Crystal record: AuNi2In2 (I4mm)

AuNi2In2 was modelled from AuCu2In2 (Fmm2; itself made from In by substitution) by replacing Cu by Ni.

Our DFT code relaxed the cell in r2SCAN, with our DFT code's soft PAW datasets, plane waves to 500 eV, Gaussian smearing of 0.1 eV. A copy was also relaxed with the hybrid HSE06 (our DFT code), PBEsol (our DFT code) and the machine-learned potential PET-OMat-S.

Computing times, on virtual CPUs of a shared AMD EPYC server
Method | k-points | One run
r2SCAN (our DFT code) | 11×11×11 | 85 s on 1 CPU
PBEsol (our DFT code) | 11×11×11 | 52 s on 1 CPU
rMS-RPBEl (VASP) | 11×11×11 | not given
r2SCAN (our DFT code, second run) | 11×11×11 | 2.6 min on 1 CPU
HSE06 (our DFT code) | 9×9×9 | 52 s on 8 CPUs
PET-OMat-S | n/a | under 1 s on 1 CPU
PBEsol+DMFT (w2dynamics) | 12×12×12 | not given
One run is the wall time to compute the 5-atom cell from scratch, at fixed geometry with those k-points, plus any analysis of its bands, orbitals and charges, which differs between methods. DMFT's k-points and times are for primitive cells, which can have fewer atoms, and one run covers its bands and all the iterations of its loop.

A machine-learned potential finds that this structure, once disturbed, distorts and gains at least 57 meV per atom. The properties listed below are for a state with no moment on Ni. HSE06 tends to make a metal's bands too wide and its moments too large, so a GGA is often nearer to measurement. The density of states is a broadened average over interpolated bands, and can be 20% or more from the value at the Fermi level itself.

Formation energy (eV/atom): r2SCAN gives 0.060, HSE06 gives 0.069, PBEsol gives 0.036, PET-OMat-S gives 0.040
Volume per atom (Å³): r2SCAN gives 16.94, HSE06 gives 16.93, PBEsol gives 16.60, PET-OMat-S gives 17.33
Density of states at E_F (states/eV per atom): r2SCAN gives 0.85, HSE06 gives 0.43, PBEsol gives 0.86

It has no band gap in r2SCAN, and the states at the Fermi level are mainly Ni d. It has none in HSE06 either. Dynamical mean-field theory (PBEsol+DMFT in w2dynamics; U = 8.5 eV and J = 0.93 eV on Ni d) describes the paramagnet at 600 K. Such results depend on U and J. The paramagnet is a Fermi liquid. It has a mass enhancement of 1.8 and no large unscreened d moment.

At 0 K, PET-OMat-S finds it unstable against strain. In r2SCAN it is unstable against its elements.

The crystal is tetragonal (I4mm). Its primitive cell in extended XYZ format, in Å:
5
Lattice="2.171 2.171 0 -2.171 2.171 0 2.171 0 8.9865" pbc="T T T"
Ni 2.171 2.171 0.232
Ni 0 2.171 1.421
In 2.171 2.171 2.951
In 0 2.171 5.66
Au 2.171 2.171 7.709